Crystal record: LaYMn2Al6 (Fm-3m)

LaYMn2Al6 was built from LaMnAl3 (Pm-3m) by replacing 50% of the La by Y in an ordered pattern.

How was it computed?
The geometry is from r2SCAN (VASP, 500 eV cutoff) under symmetry constraints. Single-point runs followed with the hybrid HSE06 (VASP). Values from PBEsol (VASP) follow a separate relaxation.

Computing times, on virtual CPUs of a shared AMD EPYC server
Method | k-points | One run
r2SCAN (VASP) | 6×6×6 | not given
r2SCAN (GPAW) | 6×6×6 | 3.1 min on 8 CPUs
PBEsol (VASP) | 6×6×6 | not given
MN12-L (VASP) | 6×6×6 | not given
SCAN (GPAW) | 6×6×6 | 8 min on 4 CPUs
M06-SX (VASP) | 6×6×6 | not given
HSE06 (VASP) | 6×6×6 | not given
PBEsol+DMFT (w2dynamics) | 8×8×8 | not given
One run is the wall time to compute the 10-atom cell from scratch, at fixed geometry with those k-points, plus any analysis of its bands, orbitals and charges, which differs between methods. M06-SX (VASP) takes its exact exchange from every second k-point along each axis. HSE06 (VASP) takes its exact exchange from every second k-point along each axis. DMFT's k-points and times are for primitive cells, which can have fewer atoms, and one run covers its bands and all the iterations of its loop.

The properties listed below are for a state with no moment on Mn. The formation energy's elemental references include antiferromagnetic fcc Mn. HSE06 tends to make a metal's bands too wide and its moments too large, so a GGA is often nearer to measurement. The density of states is a broadened average over interpolated bands, and can be 20% or more from the value at the Fermi level itself. The k-mesh alone can make changes of about 3% in the density of states, so its trend here is hardly resolved.

Where are the atoms?
{"space_group": "Fm-3m (No. 225)", "abc_angstrom": [9.122, 9.122, 9.122], "angles": [90, 90, 90], "sites": [["Al", "24d", 0, 0.25, 0.25], ["Mn", "8c", 0.25, 0.25, 0.25], ["Y", "4a", 0, 0, 0], ["La", "4b", 0, 0, 0.5]]}

What is known of its stability?
At 0 K, PBEsol finds no imaginary vibration at the zone centre, though the machine-learned potential PET-OMat-S finds a vibration that is very soft or unstable. Its r2SCAN energy of mixing from LaMnAl3 and YMnAl3 in the Pm-3m structure is +3 meV/atom.

What does the calculation predict?
Property | r2SCAN | HSE06 | PBEsol
Formation energy (eV/atom) | −0.243 | n/a | −0.293
Volume per atom (Å³) | 18.98 | n/a | 18.76
Bulk modulus (GPa) | 93 | n/a | 93
Density of states within 0.4 eV of E_F (states/eV per atom) | 0.34 | 0.25 | 0.39

It has no band gap in r2SCAN, and the states at the Fermi level are mainly Mn d. It has none in M06-SX or HSE06 either. Dynamical mean-field theory (PBEsol+DMFT in w2dynamics; U = 6 eV and J = 0.76 eV on Mn d; no 4f states) describes the paramagnet at 600 K. Such results depend on U and J. The paramagnet is a Fermi liquid. It has a mass enhancement of 1.2 and no large unscreened d moment.